Al4Ga2PN5 (C2)

Al4Ga2PN5 was modelled from In2GaAs3 (Immm; itself made from InAs by substitution) by replacing As by P, then replacing In by Al, then replacing 83.3% of the P by N in an ordered pattern.

How was it computed?
We optimised the atoms and lattice with plane-wave r2SCAN in VASP, keeping the symmetry. We then ran G0W0@PBE (VASP) on the result.

Computing times, on virtual CPUs of a shared Intel Xeon server
Method | k-points | One run
r2SCAN (VASP) | 7×6×7 | 4.9 min on 2 CPUs
rMS-RPBEl (VASP) | 7×6×7 | 5.3 min on 2 CPUs
HSE06 (VASP) | 6×6×6 | 28 min on 16 CPUs
G0W0@PBE (VASP) | 4×4×4 | 2.1 h on 16 CPUs
evGW0@r2SCAN (VASP) | 4×3×4 | 24 min on 16 CPUs
One run is the wall time to compute the 12-atom cell from scratch, at fixed geometry with those k-points, plus any analysis of its bands, orbitals and charges, which differs between methods. HSE06 (VASP) takes its exact exchange from every second k-point along each axis.

A machine-learned potential finds that this structure, once disturbed, distorts and gains at least 303 meV per atom. The G0W0@PBE gap is rough, as its basis and k-mesh aren't fully converged. The formation energy's elemental references include orthorhombic P.

Where are the atoms?
The crystal is monoclinic (C2). Its primitive cell in POSCAR format:
Al4Ga2PN5
1.0
3.0306 4.3108 0
3.0125 -4.2979 0
1.5153 2.1554 -4.6237
Ga N P Al
2 5 1 4
Direct
0.7784 0.7356 0.9523
0.2693 0.2644 0.9523
0.6791 0.5 0.6418
0.1574 0 0.6852
0.8037 0 0.3927
0.0032 0.5 0.9937
0.4971 0 0.0058
0.3366 0.5 0.3267
0.4205 0.7671 0.6977
0.8818 0.2329 0.6977
0.0544 0.7714 0.3271
0.6184 0.2286 0.3271

What does the calculation predict?
Property | Method and value
Band gap (eV) | r2SCAN gives 0.71, G0W0@PBE gives 1.15
Formation energy (eV/atom) | r2SCAN gives −0.679
Volume per atom (Å³) | r2SCAN gives 10.02
Harmonic-mean electron mass (m_e) | r2SCAN gives 0.318

In r2SCAN the gap is direct in this ordered cell; the valence edge is mainly N p and P p; the conduction edge is mainly Al s and Ga s. The self-consistent evGW0@r2SCAN in the program VASP gives a band gap of 1.29 eV. PBEsol in the program VASP disagrees on the band gap, giving 0.22 eV. Local-orbital optB88-vdW in the program SIESTA disagrees on the band gap, giving 0.24 eV. RPA@r2SCAN in the program VASP has no result, as it didn't converge within the allowed steps.

What is known of its stability?
At 0 K, PBEsol in the program VASP finds it unstable, with imaginary vibration at the zone centre (down to 80i cm⁻¹).